Relaxed structures: PbMg2Se2Te

A uniaxial stress strained PbMg2Se2Te along [001]. Positive strain is tensile. Indices refer to the conventional cell of the ordered crystal (Immm). The atoms and the rest of the lattice relaxed, so that the only stress is the imposed one.

PbMg2Se2Te (Immm), unstable to distortion according to a learned potential, relaxed in HSE06 (VASP):
{"group": "Immm", "cell": {"a": 4.065, "b": 6.116, "c": 12.413}, "sites": [["Mg", "4i", 0, 0, 0.3215], ["Pb", "2a", 0, 0, 0], ["Se", "4j", 0, 0.5, 0.3167], ["Te", "2d", 0, 0.5, 0]]}

PbMg2Se2Te (Immm), +0.75% uniaxial strain along [001], relaxed in HSE06 (VASP):
{"group": "Immm", "cell": {"a": 4.053, "b": 6.11, "c": 12.507}, "sites": [["Mg", "4i", 0, 0, 0.3213], ["Pb", "2a", 0, 0, 0], ["Se", "4j", 0, 0.5, 0.3167], ["Te", "2d", 0, 0.5, 0]]}

PbMg2Se2Te (Immm), +0.75% uniaxial strain along [001], relaxed in PBEsol (VASP):
{"group": "Immm", "cell": {"a": 4.043, "b": 6.061, "c": 12.43}, "sites": [["Mg", "4i", 0, 0, 0.3222], ["Pb", "2a", 0, 0, 0], ["Se", "4j", 0, 0.5, 0.3179], ["Te", "2d", 0, 0.5, 0]]}

PbMg2Se2Te (Immm), +0.75% uniaxial strain along [001], relaxed in r2SCAN (VASP):
{"group": "Immm", "cell": {"a": 4.059, "b": 6.13, "c": 12.541}, "sites": [["Mg", "4i", 0, 0, 0.3214], ["Pb", "2a", 0, 0, 0], ["Se", "4j", 0, 0.5, 0.3163], ["Te", "2d", 0, 0.5, 0]]}

PbMg2Se2Te (Immm), +1.5% uniaxial strain along [001], relaxed in HSE06 (VASP):
{"group": "Immm", "cell": {"a": 4.043, "b": 6.104, "c": 12.6}, "sites": [["Mg", "4i", 0, 0, 0.321], ["Pb", "2a", 0, 0, 0], ["Se", "4j", 0, 0.5, 0.3167], ["Te", "2d", 0, 0.5, 0]]}

PbMg2Se2Te (Immm), +1.5% uniaxial strain along [001], relaxed in PBEsol (VASP):
{"group": "Immm", "cell": {"a": 4.031, "b": 6.056, "c": 12.523}, "sites": [["Mg", "4i", 0, 0, 0.322], ["Pb", "2a", 0, 0, 0], ["Se", "4j", 0, 0.5, 0.3179], ["Te", "2d", 0, 0.5, 0]]}

PbMg2Se2Te (Immm), +1.5% uniaxial strain along [001], relaxed in r2SCAN (VASP):
{"group": "Immm", "cell": {"a": 4.049, "b": 6.123, "c": 12.634}, "sites": [["Mg", "4i", 0, 0, 0.3211], ["Pb", "2a", 0, 0, 0], ["Se", "4j", 0, 0.5, 0.3164], ["Te", "2d", 0, 0.5, 0]]}

PbMg2Se2Te (Immm), +2.25% uniaxial strain along [001], relaxed in HSE06 (VASP):
{"group": "Immm", "cell": {"a": 4.032, "b": 6.097, "c": 12.693}, "sites": [["Mg", "4i", 0, 0, 0.3208], ["Pb", "2a", 0, 0, 0], ["Se", "4j", 0, 0.5, 0.3167], ["Te", "2d", 0, 0.5, 0]]}

PbMg2Se2Te (Immm), +2.25% uniaxial strain along [001], relaxed in PBEsol (VASP):
{"group": "Immm", "cell": {"a": 4.019, "b": 6.051, "c": 12.615}, "sites": [["Mg", "4i", 0, 0, 0.3219], ["Pb", "2a", 0, 0, 0], ["Se", "4j", 0, 0.5, 0.318], ["Te", "2d", 0, 0.5, 0]]}

PbMg2Se2Te (Immm), +2.25% uniaxial strain along [001], relaxed in r2SCAN (VASP):
{"group": "Immm", "cell": {"a": 4.039, "b": 6.116, "c": 12.727}, "sites": [["Mg", "4i", 0, 0, 0.3209], ["Pb", "2a", 0, 0, 0], ["Se", "4j", 0, 0.5, 0.3164], ["Te", "2d", 0, 0.5, 0]]}

PbMg2Se2Te (Immm), +2.25% uniaxial strain along [001], other dimensions held, relaxed in HSE06 (VASP):
{"group": "Immm", "cell": {"a": 4.065, "b": 6.116, "c": 12.693}, "sites": [["Mg", "4i", 0, 0, 0.3205], ["Pb", "2a", 0, 0, 0], ["Se", "4j", 0, 0.5, 0.3166], ["Te", "2d", 0, 0.5, 0]]}

PbMg2Se2Te (Immm), +2.25% uniaxial strain along [001], other dimensions held, relaxed in PBEsol (VASP):
{"group": "Immm", "cell": {"a": 4.056, "b": 6.066, "c": 12.615}, "sites": [["Mg", "4i", 0, 0, 0.3216], ["Pb", "2a", 0, 0, 0], ["Se", "4j", 0, 0.5, 0.318], ["Te", "2d", 0, 0.5, 0]]}

PbMg2Se2Te (Immm), +2.25% uniaxial strain along [001], other dimensions held, relaxed in r2SCAN (VASP):
{"group": "Immm", "cell": {"a": 4.07, "b": 6.136, "c": 12.727}, "sites": [["Mg", "4i", 0, 0, 0.3206], ["Pb", "2a", 0, 0, 0], ["Se", "4j", 0, 0.5, 0.3163], ["Te", "2d", 0, 0.5, 0]]}
